Relaxed structures: CdC2O4

The amount of Si in CdC2O4 was varied, by putting it in place of one C atom in cells of 42, 28 and 14 atoms. In each cell the atoms and the lattice relaxed.

CdC2O4 (P21/c), relaxed in r2SCAN+D3(BJ)-ATM:
{"group": "P2_1/c", "cell": {"a": 5.804, "b": 5.252, "c": 6.314, "beta": 122.36}, "sites": [["C", "4e", 0.456, 0.6229, 0.0378], ["Cd", "2a", 0, 0, 0], ["O", "4e", 0.2127, 0.6962, 0.8909], ["O", "4e", 0.3727, 0.233, 0.2645]]}

Si substituting for C in CdC2O4 (P21/c), 8.33% Si, relaxed in HSE06:
42
Lattice="2.413 -5.2814 5.2853 6.0766 5.3174 -0.0132 -3.7018 5.3971 5.4676" pbc="T T T"
Si 2.208 2.823 0.558
O 1.343 1.44 1.338
O 2.817 3.724 1.688
O 5.967 4.558 1.971
C 1.654 0.831 2.444
Cd 4.468 2.819 2.622
C 0.754 -0.375 2.817
Cd 4.202 8.023 2.775
C 0.78 4.723 2.953
O 2.572 1.126 3.186
O 2.58 6.31 3.212
O 0.944 -0.893 3.914
O 5.735 1.665 3.971
O -0.484 1.652 4.123
O 1.015 4.23 4.064
O 3.625 -1.871 4.757
O 4.154 3.706 4.789
O -2.015 3.766 4.893
C 5.947 2.142 5.101
C -0.226 2.174 5.226
C -0.149 7.19 5.191
Cd 2.468 5.324 5.324
Cd 2.377 -0.019 5.367
C 5.046 3.321 5.579
C -1.107 3.386 5.68
O 6.844 1.751 5.884
O 0.85 6.885 5.913
O 0.684 1.791 5.998
O 3.831 1.097 6.611
O 5.278 3.82 6.693
O 3.796 6.472 6.707
O -0.859 3.909 6.778
O 2.268 -0.95 7.47
O 2.227 4.388 7.477
C 4.083 0.618 7.732
C 4.03 5.954 7.805
Cd 0.555 2.779 8.145
C 3.111 4.78 8.276
O -1.129 1.004 8.6
O 2.1 1.549 9.286
O 3.298 4.31 9.409
Cd 4.713 5.462 10.645

Si substituting for C in CdC2O4 (P21/c), 8.33% Si, relaxed in PBEsol:
42
Lattice="2.4385 -5.2344 5.2608 6.0119 5.2512 0.0265 -3.6296 5.3335 5.3766" pbc="T T T"
O 1.305 1.441 1.351
O 2.801 3.741 1.699
O 5.902 4.453 2.002
C 1.636 0.815 2.452
Cd 4.423 2.726 2.61
Cd 4.186 7.929 2.75
C 0.757 -0.405 2.818
C 0.791 4.662 2.933
O 2.569 1.122 3.194
O 2.596 6.255 3.2
O 0.956 -0.942 3.919
O 5.708 1.576 3.949
O 1.025 4.15 4.048
O -0.439 1.598 4.055
O 3.614 -1.823 4.73
O 4.123 3.637 4.757
O -1.972 3.736 4.813
C 5.926 2.078 5.081
C -0.114 7.101 5.122
C -0.178 2.142 5.159
Cd 2.369 0.01 5.342
Cd 2.507 5.245 5.277
C 5.032 3.261 5.552
C -1.051 3.359 5.607
Si 4.623 -2.405 5.824
O 6.84 1.693 5.868
O 0.747 1.759 5.937
O 0.885 6.789 5.861
O 3.856 1.107 6.567
O 3.819 6.424 6.649
O 5.271 3.791 6.663
O -0.8 3.905 6.706
O 2.291 -0.961 7.419
O 2.252 4.315 7.409
C 4.114 0.607 7.691
C 4.062 5.882 7.747
Cd 0.607 2.748 8.063
C 3.151 4.702 8.215
O -1.016 0.997 8.503
O 2.157 1.484 9.189
O 3.341 4.207 9.349
Cd 4.763 5.365 10.576

Si substituting for C in CdC2O4 (P21/c), 8.33% Si, relaxed in r2SCAN:
42
Lattice="2.4441 -5.1779 5.3015 5.9874 5.1893 0.0393 -3.6119 5.2803 5.4104" pbc="T T T"
O 1.293 1.462 1.389
O 2.846 3.722 1.679
O 5.898 4.39 2.019
C 1.631 0.828 2.478
Cd 4.443 2.658 2.622
C 0.775 -0.416 2.822
Cd 4.158 7.858 2.785
C 0.799 4.597 2.955
O 2.555 1.135 3.224
O 2.563 6.225 3.239
O 0.997 -0.971 3.902
O 5.661 1.487 4.04
O 1.064 4.061 4.045
O -0.49 1.539 4.132
O 3.63 -1.781 4.79
O 4.136 3.604 4.779
O -1.947 3.727 4.849
C 5.905 2.025 5.143
C -0.194 2.1 5.211
C -0.138 6.995 5.177
Cd 2.52 5.186 5.314
Cd 2.344 0.024 5.394
C 5.044 3.245 5.576
C -1.031 3.349 5.643
Si 4.626 -2.361 5.882
O 6.818 1.656 5.932
O 0.869 6.68 5.903
O 0.732 1.722 5.984
O 3.81 1.145 6.666
O 5.313 3.81 6.657
O -0.758 3.905 6.725
O 3.75 6.417 6.754
O 2.308 -0.968 7.482
O 2.278 4.24 7.46
C 4.091 0.632 7.771
C 4.038 5.848 7.821
Cd 0.611 2.724 8.132
C 3.179 4.619 8.261
O -1.016 1.02 8.559
O 2.115 1.413 9.3
O 3.412 4.095 9.366
Cd 4.756 5.308 10.657

Si substituting for C in CdC2O4 (P21/c), 8.33% Si, relaxed in r2SCAN+D3(BJ)-ATM:
42
Lattice="2.458 -5.1355 5.3022 5.9574 5.14 0.0623 -3.5773 5.2353 5.3839" pbc="T T T"
O 1.28 1.468 1.404
O 2.863 3.714 1.673
O 5.879 4.333 2.044
C 1.627 0.827 2.485
Cd 4.434 2.607 2.627
Cd -1.814 2.654 2.729
C 0.787 -0.427 2.822
C 0.812 4.548 2.952
O 2.551 1.136 3.232
O 2.557 6.188 3.245
O 1.025 -0.995 3.893
O 1.089 4.001 4.033
O 5.632 1.431 4.069
O -0.488 1.503 4.132
O 3.644 -1.747 4.796
O 4.138 3.572 4.779
O -1.921 3.707 4.83
C 5.892 1.986 5.159
C -0.181 2.074 5.2
C -0.129 6.918 5.162
Cd 2.539 5.137 5.309
Cd 2.348 0.031 5.396
C 5.049 3.222 5.577
C -1.005 3.332 5.625
Si 4.637 -2.327 5.89
O 6.808 1.625 5.948
O 0.878 6.601 5.887
O 0.747 1.7 5.974
O 5.334 3.805 6.643
O 3.808 1.159 6.679
O -0.723 3.897 6.699
O 3.734 6.391 6.773
O 2.335 -0.973 7.479
O 2.3 4.187 7.452
C 4.1 0.638 7.777
C 4.04 5.806 7.827
Cd 0.635 2.705 8.119
C 3.203 4.561 8.253
O -0.981 1.024 8.54
O 2.124 1.367 9.293
O 3.454 4.019 9.347
Cd 4.77 5.246 10.659

Si substituting for C in CdC2O4 (P21/c), 12.5% Si, relaxed in HSE06:
28
Lattice="-3.6729 0.122 5.47 -2.3856 -5.4491 -5.5188 2.4426 -5.2691 5.3133" pbc="T T T"
O -2.48 -6.2 -3.546
C -1.56 -5.878 -2.737
O -1.339 -6.454 -1.676
O -2.636 -3.867 -1.606
C -2.438 -3.586 -0.39
C -3.441 -7.288 0.202
O -1.447 -3.963 0.286
O -1.655 -8.88 0.498
O -3.202 -6.816 1.325
O -4.634 -3.942 1.267
O -0.141 -6.351 2.051
C -4.313 -4.571 2.364
Cd -1.828 -7.938 2.697
Cd -1.646 -2.327 2.828
C 0.718 -5.916 2.86
O -3.368 -4.296 3.079
O 0.846 -6.304 4.032
O -0.427 -3.555 4.137
O -2.357 -7.248 4.785
O -1.928 -1.408 4.93
C -0.185 -3.048 5.246
Cd -3.558 -5.425 5.303
Cd 2.221 -5.097 5.266
Si -1.32 -7.843 5.836
O -2.177 -4.241 6.667
O -0.768 -6.913 6.974
C -2.007 -4.667 7.815
O -1.139 -4.233 8.626

Si substituting for C in CdC2O4 (P21/c), 12.5% Si, relaxed in PBEsol:
28
Lattice="-3.6086 0.0922 5.3433 -2.4146 -5.3445 -5.4111 2.4826 -5.2376 5.273" pbc="T T T"
O -2.497 -6.155 -3.456
C -1.58 -5.815 -2.636
O -1.357 -6.396 -1.563
O -2.592 -3.818 -1.574
C -2.414 -3.489 -0.359
C -3.416 -7.199 0.184
O -1.416 -3.826 0.356
O -1.62 -8.797 0.501
O -4.631 -3.883 1.245
O -3.163 -6.691 1.303
O -0.134 -6.276 2.049
C -4.287 -4.526 2.338
Cd -1.777 -7.86 2.648
Cd -1.617 -2.416 2.697
C 0.752 -5.859 2.86
O -3.314 -4.248 3.04
O 0.885 -6.279 4.031
O -0.376 -3.601 4.022
O -2.317 -7.155 4.706
O -1.896 -1.438 4.802
C -0.132 -3.071 5.134
Cd -3.499 -5.344 5.215
Cd 2.338 -5.127 5.216
Si -1.282 -7.725 5.785
O -2.105 -4.17 6.547
O -0.745 -6.793 6.947
C -1.911 -4.637 7.689
O -1.017 -4.212 8.492

Si substituting for C in CdC2O4 (P21/c), 12.5% Si, relaxed in r2SCAN:
28
Lattice="-3.5938 0.0876 5.3599 -2.4211 -5.2851 -5.4354 2.4977 -5.1969 5.3102" pbc="T T T"
O -2.473 -6.113 -3.481
C -1.561 -5.78 -2.66
O -1.317 -6.375 -1.608
O -2.626 -3.816 -1.541
C -2.44 -3.464 -0.34
C -3.387 -7.113 0.161
O -1.43 -3.784 0.368
O -1.618 -8.73 0.502
O -3.109 -6.582 1.257
O -4.637 -3.815 1.273
O -0.122 -6.22 2.081
C -4.277 -4.472 2.349
Cd -1.772 -7.783 2.667
Cd -1.581 -2.431 2.677
C 0.767 -5.813 2.886
O -3.312 -4.19 3.051
O 0.935 -6.262 4.035
O -0.396 -3.627 4.074
O -2.291 -7.078 4.75
O -1.862 -1.425 4.803
Cd -3.496 -5.285 5.245
Cd 2.382 -5.104 5.241
C -0.123 -3.073 5.161
Si -1.273 -7.639 5.835
O -2.138 -4.078 6.621
O -0.7 -6.715 6.971
C -1.912 -4.564 7.743
O -1.012 -4.148 8.537

Si substituting for C in CdC2O4 (P21/c), 12.5% Si, relaxed in r2SCAN+D3(BJ)-ATM:
28
Lattice="-3.5593 0.0863 5.3314 -2.429 -5.2356 -5.4268 2.5114 -5.1572 5.3075" pbc="T T T"
O -2.465 -6.08 -3.476
C -1.554 -5.746 -2.654
O -1.299 -6.347 -1.608
O -2.622 -3.804 -1.536
C -2.431 -3.432 -0.343
C -3.365 -7.043 0.141
O -1.418 -3.741 0.369
O -1.608 -8.669 0.493
O -3.073 -6.497 1.225
O -4.622 -3.766 1.265
O -0.111 -6.173 2.081
C -4.251 -4.429 2.332
Cd -1.564 -2.433 2.648
Cd -1.753 -7.717 2.65
C 0.779 -5.77 2.888
O -3.285 -4.145 3.033
O 0.954 -6.23 4.03
O -0.395 -3.63 4.067
O -2.255 -7.004 4.729
O -1.836 -1.411 4.775
C -0.107 -3.065 5.144
Cd -3.458 -5.229 5.221
Cd 2.408 -5.082 5.239
Si -1.241 -7.556 5.82
O -2.118 -4.011 6.612
O -0.662 -6.632 6.95
C -1.879 -4.511 7.725
O -0.976 -4.1 8.518

Si substituting for C in CdC2O4 (P21/c), 25% Si, relaxed in HSE06:
14
Lattice="-0.0015 5.8415 0.2246 2.5423 0.2261 5.4434 5.7479 -0.0049 0.2352" pbc="T T T"
Cd 0.068 5.808 0.275
O 4.264 1.631 0.573
O 1.387 1.167 1.463
O 3.067 4.3 1.707
C 1.652 0.696 2.572
O 5.78 4.802 2.667
Cd 3.942 2.979 3.087
O 2.541 1.104 3.36
C 6.505 5.344 3.481
O 5.456 1.795 4.228
O 6.571 4.996 4.729
O 3.925 4.389 4.97
C 5.929 2.354 5.266
Si 5.33 4.11 5.662

Si substituting for C in CdC2O4 (P21/c), 25% Si, relaxed in PBEsol:
14
Lattice="-0.0298 5.7763 0.1501 2.5633 0.1444 5.3576 5.7325 -0.0368 0.2616" pbc="T T T"
Cd 0.035 5.749 0.191
O 4.239 1.597 0.629
O 1.399 1.165 1.413
O 2.991 4.276 1.705
C 1.67 0.655 2.519
O 5.724 4.675 2.556
Cd 3.979 2.866 2.952
O 2.581 1.051 3.308
C 6.479 5.207 3.373
O 5.501 1.661 4.134
O 6.557 4.837 4.623
O 3.89 4.234 4.838
C 5.926 2.224 5.2
Si 5.29 3.969 5.568

Si substituting for C in CdC2O4 (P21/c), 25% Si, relaxed in r2SCAN:
14
Lattice="-0.0332 5.7613 0.1392 2.5691 0.1315 5.3946 5.7025 -0.0413 0.2842" pbc="T T T"
Cd 0.03 5.745 0.18
O 4.192 1.582 0.661
O 1.35 1.192 1.464
O 3.016 4.286 1.678
C 1.657 0.661 2.543
O 5.735 4.617 2.571
Cd 3.978 2.853 2.955
O 2.563 1.055 3.329
C 6.471 5.159 3.388
O 5.437 1.61 4.229
O 6.561 4.782 4.632
O 3.909 4.225 4.862
C 5.889 2.198 5.265
Si 5.298 3.961 5.593

Si substituting for C in CdC2O4 (P21/c), 25% Si, relaxed in r2SCAN+D3(BJ)-ATM:
14
Lattice="-0.0406 5.7262 0.124 2.5755 0.113 5.3874 5.6743 -0.05 0.3042" pbc="T T T"
Cd 0.024 5.716 0.161
O 4.168 1.562 0.682
O 1.336 1.203 1.469
O 2.997 4.272 1.676
C 1.656 0.658 2.539
O 5.71 4.564 2.563
Cd 3.975 2.825 2.94
O 2.565 1.046 3.323
C 6.449 5.103 3.38
O 5.418 1.56 4.244
O 6.548 4.716 4.619
O 3.898 4.175 4.851
C 5.869 2.153 5.276
Si 5.282 3.915 5.59
